Orthorhombic PdPtS4 from first principles

This crystal was built from NiS2 (Pnnm) by replacing Ni by Pt, then replacing 50% of the Pt by Pd in an ordered pattern.

The geometry is from r2SCAN (VASP, 450 eV cutoff) under symmetry constraints. Single-point runs followed with the hybrid HSE06 (VASP). Values from PBEsol (VASP) and the machine-learned potential PET-OMat-S follow a separate relaxation.

Computing times, on virtual CPUs of a shared AMD EPYC server
Method | k-points | One run
r2SCAN (VASP) | 6×6×6 | not given
r2SCAN (GPAW) | 6×6×6 | 8.3 min on 8 CPUs
PBEsol (VASP) | 6×6×6 | not given
HSE06 (VASP) | 6×6×6 | not given
PET-OMat-S | n/a | under 1 s on 1 CPU
PBEsol+DMFT (w2dynamics) | 6×6×6 | not given
One run is the wall time to compute the 12-atom cell from scratch, at fixed geometry with those k-points, plus any analysis of its bands, orbitals and charges, which differs between methods. HSE06 (VASP) takes its exact exchange from every second k-point along each axis. DMFT's k-points and times are for primitive cells, which can have fewer atoms, and one run covers its bands and all the iterations of its loop.

A machine-learned potential finds that this structure, once disturbed, distorts and gains at least 150 meV per atom. The formation energy's elemental references include the S8 molecule. HSE06 tends to make a metal's bands too wide and its moments too large, so a GGA is often nearer to measurement. The density of states is a broadened average over interpolated bands, and can be 20% or more from the value at the Fermi level itself.

The crystal is orthorhombic (Fdd2). Its primitive cell in fractional coordinates:
a, b, c = 6.204, 6.204, 6.88 Å; α, β, γ = 69.09°, 69.09°, 102.04°
S 0.1128 0.2888 0.6001
S 0.6106 0.7826 0.6061
S 0.8889 0.7128 0.3999
S 0.3887 0.2167 0.3939
S 0.4628 0.1389 0.8999
S 0.9667 0.6387 0.8939
S 0.0388 0.3628 0.1001
S 0.5326 0.8606 0.1061
Pd 0.0034 0.0034 0
Pd 0.7534 0.2534 0.5
Pt 0.4956 0.4956 0
Pt 0.2456 0.7456 0.5

Property | r2SCAN | HSE06 | PBEsol | PET-OMat-S
Formation energy (eV/atom) | −0.217 | n/a | −0.236 | −0.166
Volume per atom (Å³) | 17.78 | n/a | 17.21 | 18.03
Density of states within 0.4 eV of E_F (states/eV per atom) | 0.50 | 0.36 | 0.52 | n/a

It has no band gap in r2SCAN, and the states at the Fermi level are mainly S p, Pd d and Pt d. It has none in HSE06 either. Dynamical mean-field theory (PBEsol+DMFT in w2dynamics; U = 5.1 eV and J = 0.7 eV on Pd d; a static U of 3 eV on S p) describes the paramagnet at 600 K. Such results depend on U and J, and some true Mott insulators stay metals. The paramagnet is a Fermi liquid. It has a mass enhancement of 1.1 and no large unscreened d moment.

At 0 K, PET-OMat-S finds it unstable against strain.